Relaxed structures: Ta4Ru2NiAl9

Biaxial strain was applied to Ta4Ru2NiAl9 in the (001) plane. Positive strain is tensile. Indices refer to the conventional cell of the ordered crystal (P4mm). The atoms and the rest of the lattice relaxed, so that the only stress is the imposed one.

Ta4Ru2NiAl9 (P4mm), relaxed in r2SCAN+SOC:
{"group": "P4mm", "cell": {"a": 3.902, "c": 15.883}, "sites": [["Al", "1b", 0.5, 0.5, 0.8731], ["Al", "2c", 0, 0.5, 0.0115], ["Al", "2c", 0, 0.5, 0.2451], ["Al", "2c", 0, 0.5, 0.4968], ["Al", "2c", 0, 0.5, 0.7482], ["Ni", "1b", 0.5, 0.5, 0.129], ["Ru", "1a", 0, 0, 0.3645], ["Ru", "1a", 0, 0, 0.6231], ["Ta", "1a", 0, 0, 0.1243], ["Ta", "1a", 0, 0, 0.8875], ["Ta", "1b", 0.5, 0.5, 0.375], ["Ta", "1b", 0.5, 0.5, 0.6204]]}

Ta4Ru2NiAl9 (P4mm), -1.5% biaxial strain in the (001) plane, relaxed in r2SCAN:
{"group": "P4mm", "cell": {"a": 3.843, "c": 16.217}, "sites": [["Al", "1b", 0.5, 0.5, 0.8734], ["Al", "2c", 0, 0.5, 0.01], ["Al", "2c", 0, 0.5, 0.2449], ["Al", "2c", 0, 0.5, 0.498], ["Al", "2c", 0, 0.5, 0.7492], ["Ni", "1b", 0.5, 0.5, 0.1215], ["Ru", "1a", 0, 0, 0.3699], ["Ru", "1a", 0, 0, 0.6228], ["Ta", "1a", 0, 0, 0.1237], ["Ta", "1a", 0, 0, 0.8865], ["Ta", "1b", 0.5, 0.5, 0.3756], ["Ta", "1b", 0.5, 0.5, 0.6223]]}

Ta4Ru2NiAl9 (P4mm), -1.5% biaxial strain in the (001) plane, relaxed in PBEsol:
{"group": "P4mm", "cell": {"a": 3.827, "c": 16.231}, "sites": [["Al", "1b", 0.5, 0.5, 0.8737], ["Al", "2c", 0, 0.5, 0.01], ["Al", "2c", 0, 0.5, 0.2455], ["Al", "2c", 0, 0.5, 0.4982], ["Al", "2c", 0, 0.5, 0.7487], ["Ni", "1b", 0.5, 0.5, 0.1203], ["Ru", "1a", 0, 0, 0.3707], ["Ru", "1a", 0, 0, 0.6225], ["Ta", "1a", 0, 0, 0.1243], ["Ta", "1a", 0, 0, 0.8859], ["Ta", "1b", 0.5, 0.5, 0.3756], ["Ta", "1b", 0.5, 0.5, 0.6224]]}

Ta4Ru2NiAl9 (P4mm), -1.5% biaxial strain in the (001) plane, relaxed in r2SCAN+SOC:
{"group": "P4mm", "cell": {"a": 3.843, "c": 16.208}, "sites": [["Al", "1b", 0.5, 0.5, 0.8734], ["Al", "2c", 0, 0.5, 0.01], ["Al", "2c", 0, 0.5, 0.2451], ["Al", "2c", 0, 0.5, 0.4981], ["Al", "2c", 0, 0.5, 0.7491], ["Ni", "1b", 0.5, 0.5, 0.1215], ["Ru", "1a", 0, 0, 0.3697], ["Ru", "1a", 0, 0, 0.623], ["Ta", "1a", 0, 0, 0.1237], ["Ta", "1a", 0, 0, 0.8865], ["Ta", "1b", 0.5, 0.5, 0.3756], ["Ta", "1b", 0.5, 0.5, 0.6222]]}

Ta4Ru2NiAl9 (P4mm), -1.5% biaxial strain in the (001) plane, relaxed in HSE06:
{"group": "P4mm", "cell": {"a": 3.853, "c": 16.082}, "sites": [["Al", "1b", 0.5, 0.5, 0.8733], ["Al", "2c", 0, 0.5, 0.012], ["Al", "2c", 0, 0.5, 0.2447], ["Al", "2c", 0, 0.5, 0.4969], ["Al", "2c", 0, 0.5, 0.7482], ["Ni", "1b", 0.5, 0.5, 0.1264], ["Ru", "1a", 0, 0, 0.3667], ["Ru", "1a", 0, 0, 0.622], ["Ta", "1a", 0, 0, 0.1241], ["Ta", "1a", 0, 0, 0.8879], ["Ta", "1b", 0.5, 0.5, 0.3751], ["Ta", "1b", 0.5, 0.5, 0.6209]]}

Ta4Ru2NiAl9 (P4mm), -3% biaxial strain in the (001) plane, relaxed in r2SCAN:
{"group": "P4mm", "cell": {"a": 3.785, "c": 16.573}, "sites": [["Al", "1b", 0.5, 0.5, 0.8735], ["Al", "2c", 0, 0.5, 0.0078], ["Al", "2c", 0, 0.5, 0.2466], ["Al", "2c", 0, 0.5, 0.4998], ["Al", "2c", 0, 0.5, 0.7499], ["Ni", "1b", 0.5, 0.5, 0.1107], ["Ru", "1a", 0, 0, 0.3753], ["Ru", "1a", 0, 0, 0.6231], ["Ta", "1a", 0, 0, 0.1243], ["Ta", "1a", 0, 0, 0.8844], ["Ta", "1b", 0.5, 0.5, 0.3766], ["Ta", "1b", 0.5, 0.5, 0.6238]]}

Ta4Ru2NiAl9 (P4mm), -3% biaxial strain in the (001) plane, relaxed in PBEsol:
{"group": "P4mm", "cell": {"a": 3.769, "c": 16.578}, "sites": [["Al", "1b", 0.5, 0.5, 0.8738], ["Al", "2c", 0, 0.5, 0.0079], ["Al", "2c", 0, 0.5, 0.247], ["Al", "2c", 0, 0.5, 0.4997], ["Al", "2c", 0, 0.5, 0.7494], ["Ni", "1b", 0.5, 0.5, 0.1108], ["Ru", "1a", 0, 0, 0.3756], ["Ru", "1a", 0, 0, 0.6226], ["Ta", "1a", 0, 0, 0.125], ["Ta", "1a", 0, 0, 0.8839], ["Ta", "1b", 0.5, 0.5, 0.3765], ["Ta", "1b", 0.5, 0.5, 0.6238]]}

Ta4Ru2NiAl9 (P4mm), -3% biaxial strain in the (001) plane, relaxed in r2SCAN+SOC:
{"group": "P4mm", "cell": {"a": 3.785, "c": 16.562}, "sites": [["Al", "1b", 0.5, 0.5, 0.8736], ["Al", "2c", 0, 0.5, 0.0078], ["Al", "2c", 0, 0.5, 0.2467], ["Al", "2c", 0, 0.5, 0.4997], ["Al", "2c", 0, 0.5, 0.7498], ["Ni", "1b", 0.5, 0.5, 0.1109], ["Ru", "1a", 0, 0, 0.3752], ["Ru", "1a", 0, 0, 0.6232], ["Ta", "1a", 0, 0, 0.1243], ["Ta", "1a", 0, 0, 0.8843], ["Ta", "1b", 0.5, 0.5, 0.3765], ["Ta", "1b", 0.5, 0.5, 0.6238]]}

Ta4Ru2NiAl9 (P4mm), -3% biaxial strain in the (001) plane, relaxed in HSE06:
{"group": "P4mm", "cell": {"a": 3.795, "c": 16.518}, "sites": [["Al", "1b", 0.5, 0.5, 0.8733], ["Al", "2c", 0, 0.5, 0.0086], ["Al", "2c", 0, 0.5, 0.2473], ["Al", "2c", 0, 0.5, 0.4999], ["Al", "2c", 0, 0.5, 0.7492], ["Ni", "1b", 0.5, 0.5, 0.1081], ["Ru", "1a", 0, 0, 0.3753], ["Ru", "1a", 0, 0, 0.6229], ["Ta", "1a", 0, 0, 0.1244], ["Ta", "1a", 0, 0, 0.8847], ["Ta", "1b", 0.5, 0.5, 0.3778], ["Ta", "1b", 0.5, 0.5, 0.6234]]}

Ta4Ru2NiAl9 (P4mm), -4.5% biaxial strain in the (001) plane, relaxed in r2SCAN:
{"group": "P4mm", "cell": {"a": 3.726, "c": 16.909}, "sites": [["Al", "1b", 0.5, 0.5, 0.874], ["Al", "2c", 0, 0.5, 0.0058], ["Al", "2c", 0, 0.5, 0.2482], ["Al", "2c", 0, 0.5, 0.5009], ["Al", "2c", 0, 0.5, 0.7506], ["Ni", "1b", 0.5, 0.5, 0.1041], ["Ru", "1a", 0, 0, 0.3792], ["Ru", "1a", 0, 0, 0.6227], ["Ta", "1a", 0, 0, 0.1248], ["Ta", "1a", 0, 0, 0.8822], ["Ta", "1b", 0.5, 0.5, 0.3769], ["Ta", "1b", 0.5, 0.5, 0.6252]]}

Ta4Ru2NiAl9 (P4mm), -4.5% biaxial strain in the (001) plane, relaxed in PBEsol:
{"group": "P4mm", "cell": {"a": 3.71, "c": 16.905}, "sites": [["Al", "1b", 0.5, 0.5, 0.8743], ["Al", "2c", 0, 0.5, 0.006], ["Al", "2c", 0, 0.5, 0.2483], ["Al", "2c", 0, 0.5, 0.5008], ["Al", "2c", 0, 0.5, 0.7501], ["Ni", "1b", 0.5, 0.5, 0.1047], ["Ru", "1a", 0, 0, 0.3793], ["Ru", "1a", 0, 0, 0.6223], ["Ta", "1a", 0, 0, 0.1255], ["Ta", "1a", 0, 0, 0.8818], ["Ta", "1b", 0.5, 0.5, 0.3767], ["Ta", "1b", 0.5, 0.5, 0.625]]}

Ta4Ru2NiAl9 (P4mm), -4.5% biaxial strain in the (001) plane, relaxed in r2SCAN+SOC:
{"group": "P4mm", "cell": {"a": 3.726, "c": 16.894}, "sites": [["Al", "1b", 0.5, 0.5, 0.874], ["Al", "2c", 0, 0.5, 0.0058], ["Al", "2c", 0, 0.5, 0.2483], ["Al", "2c", 0, 0.5, 0.5009], ["Al", "2c", 0, 0.5, 0.7505], ["Ni", "1b", 0.5, 0.5, 0.1044], ["Ru", "1a", 0, 0, 0.379], ["Ru", "1a", 0, 0, 0.6227], ["Ta", "1a", 0, 0, 0.1249], ["Ta", "1a", 0, 0, 0.8822], ["Ta", "1b", 0.5, 0.5, 0.3768], ["Ta", "1b", 0.5, 0.5, 0.6251]]}

Ta4Ru2NiAl9 (P4mm), -4.5% biaxial strain in the (001) plane, relaxed in HSE06:
{"group": "P4mm", "cell": {"a": 3.736, "c": 16.867}, "sites": [["Al", "1b", 0.5, 0.5, 0.8734], ["Al", "2c", 0, 0.5, 0.0064], ["Al", "2c", 0, 0.5, 0.2488], ["Al", "2c", 0, 0.5, 0.5011], ["Al", "2c", 0, 0.5, 0.75], ["Ni", "1b", 0.5, 0.5, 0.1019], ["Ru", "1a", 0, 0, 0.3795], ["Ru", "1a", 0, 0, 0.6225], ["Ta", "1a", 0, 0, 0.1246], ["Ta", "1a", 0, 0, 0.8827], ["Ta", "1b", 0.5, 0.5, 0.3779], ["Ta", "1b", 0.5, 0.5, 0.6249]]}

Ta4Ru2NiAl9 (P4mm), -4.5% biaxial strain in the (001) plane, other dimensions held, relaxed in r2SCAN:
{"group": "P4mm", "cell": {"a": 3.726, "c": 15.89}, "sites": [["Al", "1b", 0.5, 0.5, 0.874], ["Al", "2c", 0, 0.5, 0.0088], ["Al", "2c", 0, 0.5, 0.2441], ["Al", "2c", 0, 0.5, 0.4983], ["Al", "2c", 0, 0.5, 0.7508], ["Ni", "1b", 0.5, 0.5, 0.1209], ["Ru", "1a", 0, 0, 0.3703], ["Ru", "1a", 0, 0, 0.6232], ["Ta", "1a", 0, 0, 0.1232], ["Ta", "1a", 0, 0, 0.8859], ["Ta", "1b", 0.5, 0.5, 0.375], ["Ta", "1b", 0.5, 0.5, 0.6235]]}

Ta4Ru2NiAl9 (P4mm), -4.5% biaxial strain in the (001) plane, other dimensions held, relaxed in PBEsol:
{"group": "P4mm", "cell": {"a": 3.71, "c": 15.903}, "sites": [["Al", "1b", 0.5, 0.5, 0.8742], ["Al", "2c", 0, 0.5, 0.0087], ["Al", "2c", 0, 0.5, 0.2446], ["Al", "2c", 0, 0.5, 0.4984], ["Al", "2c", 0, 0.5, 0.7504], ["Ni", "1b", 0.5, 0.5, 0.1202], ["Ru", "1a", 0, 0, 0.3709], ["Ru", "1a", 0, 0, 0.6229], ["Ta", "1a", 0, 0, 0.1238], ["Ta", "1a", 0, 0, 0.8853], ["Ta", "1b", 0.5, 0.5, 0.375], ["Ta", "1b", 0.5, 0.5, 0.6236]]}

Ta4Ru2NiAl9 (P4mm), -4.5% biaxial strain in the (001) plane, other dimensions held, relaxed in r2SCAN+SOC:
{"group": "P4mm", "cell": {"a": 3.726, "c": 15.884}, "sites": [["Al", "1b", 0.5, 0.5, 0.874], ["Al", "2c", 0, 0.5, 0.0087], ["Al", "2c", 0, 0.5, 0.2442], ["Al", "2c", 0, 0.5, 0.4983], ["Al", "2c", 0, 0.5, 0.7508], ["Ni", "1b", 0.5, 0.5, 0.121], ["Ru", "1a", 0, 0, 0.3702], ["Ru", "1a", 0, 0, 0.6234], ["Ta", "1a", 0, 0, 0.1232], ["Ta", "1a", 0, 0, 0.8859], ["Ta", "1b", 0.5, 0.5, 0.375], ["Ta", "1b", 0.5, 0.5, 0.6234]]}

Ta4Ru2NiAl9 (P4mm), -4.5% biaxial strain in the (001) plane, other dimensions held, relaxed in HSE06:
{"group": "P4mm", "cell": {"a": 3.736, "c": 15.794}, "sites": [["Al", "1b", 0.5, 0.5, 0.8738], ["Al", "2c", 0, 0.5, 0.0101], ["Al", "2c", 0, 0.5, 0.2438], ["Al", "2c", 0, 0.5, 0.4978], ["Al", "2c", 0, 0.5, 0.7501], ["Ni", "1b", 0.5, 0.5, 0.1228], ["Ru", "1a", 0, 0, 0.3691], ["Ru", "1a", 0, 0, 0.6229], ["Ta", "1a", 0, 0, 0.1232], ["Ta", "1a", 0, 0, 0.8868], ["Ta", "1b", 0.5, 0.5, 0.3751], ["Ta", "1b", 0.5, 0.5, 0.6225]]}
